Relaxed structures: HgTl4S2

In HgTl4S2, one S atom in 10 was replaced by As or I. All runs used one cell of 35 atoms, in which the atoms and the lattice relaxed.

HgTl4S2 (P-1), relaxed in PBEsol (our DFT code):
{"group": "P-1", "cell": {"a": 4.007, "b": 6.997, "c": 8.503, "alpha": 110.89, "beta": 103.53, "gamma": 90.11}, "sites": [["Hg", "1a", 0, 0, 0], ["S", "2i", 0.2316, 0.2298, 0.4629], ["Tl", "2i", 0.1458, 0.7907, 0.2912], ["Tl", "2i", 0.3647, 0.651, 0.731]]}

HgTl4S2 (P-1), relaxed in GAM (VASP):
{"group": "P-1", "cell": {"a": 4.326, "b": 7.524, "c": 10.029, "alpha": 70.37, "beta": 77.61, "gamma": 89.96}, "sites": [["Hg", "1a", 0, 0, 0], ["S", "2i", 0.2407, 0.2395, 0.5185], ["Tl", "2i", 0.1612, 0.822, 0.6789], ["Tl", "2i", 0.3444, 0.6541, 0.3105]]}

HgTl4S2 (P-1), relaxed in HSE06 (our DFT code):
{"group": "P-1", "cell": {"a": 4.118, "b": 7.191, "c": 9.553, "alpha": 109.43, "beta": 102.42, "gamma": 90.02}, "sites": [["Hg", "1a", 0, 0, 0], ["S", "2i", 0.2371, 0.2361, 0.4742], ["Tl", "2i", 0.1581, 0.8131, 0.3157], ["Tl", "2i", 0.3497, 0.6499, 0.6997]]}

As substituting for S in HgTl4S2 (P-1), 1 in 10, relaxed in r2SCAN (our DFT code) (doubtful: the result may have an error that comes from the set-up or the analysis):
35
Lattice="8.3196 5.9048 -0.1074 -6.0657 6.287 -6.6463 -2.7987 8.2416 6.7502" pbc="T T T"
Tl -0.821 8.142 -5.462
As -3.298 6.201 -5.331
S -2.701 10.327 -5.207
Tl -4.886 8.576 -4.36
Tl 3.805 9.698 -4.143
Tl -1.917 6.383 -2.553
Tl -1.751 10.288 -2.336
Tl -1.65 14.328 -2.188
S -3.771 8.331 -1.554
S 4.973 10.098 -1.483
S -3.662 12.345 -1.509
Tl 2.667 12.008 -1.359
Tl 2.812 8.057 -1.231
Tl -5.766 10.389 -1.058
Hg -0.068 4.679 -0.293
Hg -0.254 8.006 -0.12
Hg -0.543 16.661 0.048
Hg -0.378 19.959 0.216
Hg -0.488 11.943 0.267
Tl 5.425 6.008 1.063
Tl -3.146 8.279 1.324
Tl 5.341 10.252 1.383
Tl -3.535 12.696 1.354
S 3.073 12.154 1.492
S 3.426 8.058 1.642
S -5.11 10.349 1.831
Tl 1.117 14.253 2.164
Tl 1.422 6.065 2.319
Tl 1.339 9.972 2.25
Tl 4.088 12.342 4.294
Tl -4.235 10.274 4.678
S 2.422 10.129 5.045
S 1.955 14.202 4.996
Tl 0.268 8.092 5.078
Tl 0.107 11.972 5.327

As substituting for S in HgTl4S2 (P-1), 1 in 10, relaxed in PBEsol (our DFT code) (doubtful: the result may have an error that comes from the set-up or the analysis):
35
Lattice="8.1462 5.9371 -0.1727 -5.6762 6.0296 -6.3454 -2.6374 8.0645 6.613" pbc="T T T"
As -3.033 5.981 -5.132
S -2.288 9.997 -4.93
Tl -4.578 8.355 -4.18
Tl 3.973 9.532 -4.021
Tl -1.666 6.221 -2.432
Tl -1.405 9.967 -2.103
Tl -1.282 14.069 -1.909
S 4.593 5.997 -1.77
Tl 2.733 11.861 -1.456
S -3.535 8.116 -1.423
S 5.047 10.01 -1.401
S -3.27 12.062 -1.322
Tl 2.809 8.145 -1.173
Tl -5.389 10.2 -0.832
Hg -0.076 4.481 -0.148
Hg -0.088 7.667 -0.085
Hg -0.273 16.465 0.11
Hg -0.205 11.847 0.25
Hg -0.028 19.566 0.212
Tl 5.39 5.918 1
Tl -3.149 15.869 1.317
Tl -2.838 7.844 1.386
S 3.056 11.951 1.363
Tl 5.366 10.146 1.465
Tl -3.072 12.387 1.509
S 3.512 7.948 1.664
S -4.567 10.031 1.968
Tl 1.27 14.149 2.029
Tl 1.349 9.762 2.071
Tl 1.481 5.978 2.262
Tl 4.028 12.197 4.106
Tl 0.252 7.98 4.848
Tl -3.898 9.93 4.793
S 2.326 10.033 4.815
Tl 0.12 11.87 5.202

I substituting for S in HgTl4S2 (P-1), 1 in 10, relaxed in r2SCAN (our DFT code):
35
Lattice="8.5869 6.0579 -0.0085 -6.0634 6.0793 -6.7548 -2.5724 8.1251 6.807" pbc="T T T"
Hg -6.015 6.056 -6.664
Tl -0.32 8.566 -5.53
S -2.767 10.167 -5.191
Tl 3.828 9.812 -4.278
Tl -4.713 8.288 -4.157
Tl -1.561 10.242 -2.449
Tl -1.62 14.201 -2.374
Tl -1.393 6.067 -1.889
S -3.577 12.188 -1.611
S 5.201 6.055 -1.522
S -3.362 8.15 -1.477
S 5.151 10.08 -1.549
Tl 3.029 8.019 -1.297
Tl -5.603 10.099 -1.273
Tl 3.118 12.146 -1.32
Hg 0.1 12.316 -0.136
Hg -0.024 3.657 0.027
Hg -0.02 8.563 0.004
Hg 0.002 15.993 -0.041
Tl -2.857 11.713 1.142
Tl 5.478 6.171 1.344
Tl -3.075 8.094 1.417
Tl 5.496 10.057 1.352
S 3.305 8.116 1.558
S -5.284 10.075 1.587
S 3.448 12.133 1.585
I -5.032 14.17 1.704
Tl 1.358 6.101 2.248
Tl 1.478 10.242 2.378
Tl 1.461 14.07 2.453
Tl -4.095 10.134 4.387
Tl 4.559 12.164 4.446
Tl 0.457 8.176 5.139
S 2.572 10.185 5.257
Tl 0.445 12.194 5.472

I substituting for S in HgTl4S2 (P-1), 1 in 10, relaxed in PBEsol (our DFT code):
35
Lattice="8.1979 5.9258 -0.0931 -5.7228 5.948 -6.5149 -2.5328 7.9617 6.6702" pbc="T T T"
Hg -5.691 5.993 -6.375
Tl -0.197 8.501 -5.341
S -2.662 9.97 -5.005
Tl 3.62 9.663 -4.261
Tl -4.469 7.981 -3.969
Tl -1.434 10.133 -2.36
Tl -1.591 13.906 -2.307
Tl -1.181 5.898 -1.756
S 4.943 9.842 -1.562
S -3.57 11.934 -1.593
S 5.076 5.908 -1.495
Tl 2.878 7.797 -1.399
S -3.12 7.989 -1.341
Tl 2.993 11.892 -1.296
Tl -5.43 9.779 -1.249
Hg 0.117 12.177 -0.158
Hg 0.016 8.429 -0.064
Hg -0.031 15.525 0.013
Hg -0.017 3.467 0.066
Tl -2.683 11.371 1.081
Tl 5.243 6.085 1.345
Tl 5.305 9.766 1.322
S 3.054 7.947 1.443
Tl -2.829 7.957 1.525
S -5.113 9.855 1.59
S 3.367 11.875 1.576
I -4.665 13.864 1.74
Tl 1.077 5.979 2.119
Tl 1.292 10.092 2.298
Tl 1.331 13.733 2.43
Tl -3.864 9.935 4.283
Tl 4.446 11.855 4.359
Tl 0.193 8.078 4.983
S 2.337 10.01 5.111
Tl 0.277 12.016 5.304

I substituting for S in HgTl4S2 (P-1), 1 in 10, relaxed in GAM (VASP):
35
Lattice="9.6887 6.6329 0.1446 -6.8511 6.4986 -7.2902 -2.6441 8.7025 7.1261" pbc="T T T"
Tl -0.636 8.994 -6.056
I -3.072 6.531 -5.578
S -2.901 10.926 -5.53
Tl -5.069 9.121 -4.535
Tl 4.58 10.581 -4.382
Tl -1.895 10.88 -2.576
Tl -1.839 15.244 -2.53
Tl -1.941 6.513 -2.23
S -3.826 13.076 -1.77
S -3.88 8.727 -1.745
S 5.721 6.583 -1.617
S 5.772 10.953 -1.601
Tl -5.99 10.957 -1.291
Tl 3.626 8.742 -1.155
Tl 3.698 13.17 -1.227
Hg -9.43 15.154 -0.164
Hg 0.168 13.102 -0.08
Hg 0.193 17.395 -0.113
Hg 0.047 4.317 -0.015
Hg 0.067 8.822 0.038
Tl -3.282 12.756 1.111
Tl -3.482 8.654 1.241
Tl 6.149 6.594 1.342
Tl 6.191 10.914 1.376
S -5.585 10.851 1.646
S 4.07 8.772 1.77
S 4.11 13.134 1.761
Tl 2.14 11.014 2.441
Tl 2.08 6.641 2.455
Tl 2.141 15.254 2.532
Tl -4.619 10.824 4.641
Tl 5.038 13.128 4.731
Tl 0.981 8.777 5.406
S 3.038 10.939 5.486
Tl 0.928 13.14 5.885

I substituting for S in HgTl4S2 (P-1), 1 in 10, relaxed in HSE06 (our DFT code):
35
Lattice="9.0874 6.1846 0.1631 -6.5443 6.1953 -6.984 -2.5571 8.2536 6.8171" pbc="T T T"
Hg -6.477 6.166 -6.897
Tl -0.573 8.629 -5.736
I -2.852 6.19 -5.267
S -2.946 10.346 -5.326
Tl -4.975 8.563 -4.306
Tl 4.098 9.959 -4.198
Tl -1.793 10.364 -2.533
Tl -1.798 14.452 -2.471
Tl -1.719 6.191 -2.044
S -3.727 12.402 -1.708
S -3.656 8.299 -1.633
S 5.39 6.173 -1.497
S 5.377 10.289 -1.509
Tl -5.818 10.36 -1.315
Tl 3.267 8.192 -1.171
Tl 3.343 12.404 -1.217
Hg 0.09 12.442 -0.124
Hg 0.048 16.289 -0.087
Hg -0.009 3.879 -0.001
Hg -0.026 8.609 0.015
Tl -3.103 12.028 1.069
Tl -3.305 8.247 1.252
Tl 5.745 6.23 1.367
Tl 5.77 10.259 1.376
S -5.452 10.278 1.525
S 3.636 8.255 1.665
S 3.73 12.366 1.672
Tl 1.717 6.214 2.361
Tl 1.791 10.394 2.397
Tl 1.771 14.347 2.472
Tl -4.356 10.3 4.366
Tl 4.781 12.403 4.53
Tl 0.787 8.286 5.214
S 2.845 10.337 5.296
Tl 0.719 12.376 5.582
